Computed properties of TaFe2Ni2Zn (P-4m2)

This crystal was derived from TaFe4Zn (F-43m) by making a 2 + 2 superlattice of Fe and Ni (001) planes.

The geometry is from PBEsol (VASP, 450 eV cutoff) under symmetry constraints. Single-point runs followed with the hybrid HSE06 (our DFT code).

Computing times, on virtual CPUs of a shared AMD EPYC server
Method | k-points | One run
PBEsol (VASP) | 7×7×5 | not given
mBEEF (VASP) | 7×7×5 | not given
r2SCAN (our DFT code) | 7×7×5 | 2.6 min on 1 CPU
HSE06 (our DFT code) | 7×7×5 | 2.1 min on 16 CPUs
HISS (our DFT code) | 7×7×5 | 1.8 min on 16 CPUs
PBEsol+DMFT (w2dynamics) | 8×8×6 | not given
One run is the wall time to compute the 12-atom cell from scratch, at fixed geometry with those k-points, plus any analysis of its bands, orbitals and charges, which differs between methods. DMFT's k-points and times are for primitive cells, which can have fewer atoms, and one run covers its bands and all the iterations of its loop.

The anisotropy is the energy with the spins across an axis, as a mean over such directions, less that with them along it. Here that axis is the crystal's main axis of symmetry. It is the spin-orbit part alone, with no dipolar or shape energy, for a perfectly ordered crystal at 0 K, from the magnetic force theorem on a finer k-mesh than the one listed (in the first method, 14×14×10). In tests on 17 metals, PBEsol gave the measured sign for 16, but came within a factor of two for only 10. HSE06 tends to make a metal's bands too wide and its moments too large, so a GGA is often nearer to measurement. The spins were started parallel, and another order may lie lower.

The crystal is tetragonal (P-4m2). Its primitive cell in POSCAR format:
TaFe2Ni2Zn
1.0
4.6428 0 0
0 4.6428 0
0 0 6.6232
Ni Fe Zn Ta
4 4 2 2
Direct
0 0.7505 0.3742
0.2495 0 0.6258
0 0.2495 0.3742
0.7505 0 0.6258
0.5 0.2493 0.8809
0.7507 0.5 0.1191
0.5 0.7507 0.8809
0.2493 0.5 0.1191
0.5 0 0.2497
0 0.5 0.7503
0 0 0
0.5 0.5 0.5

Property | Method and value
Formation energy (eV/atom) | PBEsol gives −0.166
Spin moment per atom (μB) | PBEsol gives 0.31, HSE06 gives 0.99
Volume per atom (Å³) | PBEsol gives 11.90
Magnetocrystalline anisotropy (positive for an easy axis), in meV/atom | PBEsol gives 0.028

It has no band gap in PBEsol, and the states at the Fermi level are mainly Fe d and Ni d. It has none in HSE06 or HISS either. Dynamical mean-field theory (PBEsol+DMFT in w2dynamics; U = 6.6 eV and J = 0.82 eV on Fe d; U = 8.5 eV and J = 0.93 eV on Ni d) describes the paramagnet at 600 K. Such results depend on U and J. The paramagnet is a Fermi liquid. It has a mass enhancement of 1.7 and no large unscreened d moment.

At 0 K, PBEsol in our DFT code finds no imaginary vibration at the zone centre.